Relaxed structures: InGaN2

The crystal structure of InGaN2 was changed from P-6m2 to I-42d or Pna21. The composition was held, and the atoms and the lattice relaxed within each structure's symmetry.

InGaN2 (P-6m2), unstable to distortion according to a learned potential, relaxed in PBE (VASP):
{"group": "P-6m2", "cell": {"a": 3.599, "c": 4.856}, "sites": [["Ga", "1b", 0, 0, 0.5], ["In", "1c", "1/3", "2/3", 0], ["N", "1a", 0, 0, 0], ["N", "1d", "1/3", "2/3", 0.5]]}

InGaN2 (I-42d), relaxed in PBE (VASP):
{"group": "I-42d", "cell": {"a": 4.82, "c": 9.48}, "sites": [["Ga", "4a", 0, 0, 0], ["In", "4b", 0, 0, 0.5], ["N", "8d", 0.2143, 0.25, 0.125]]}

InGaN2 (Pna21), relaxed in PBE (VASP):
{"group": "Pna2_1", "cell": {"a": 5.865, "b": 6.81, "c": 5.509}, "sites": [["Ga", "4a", 0.077, 0.1256, 0.0045], ["In", "4a", 0.0892, 0.6239, 0.0026], ["N", "4a", 0.0655, 0.1089, 0.3625], ["N", "4a", 0.0994, 0.641, 0.4004]]}
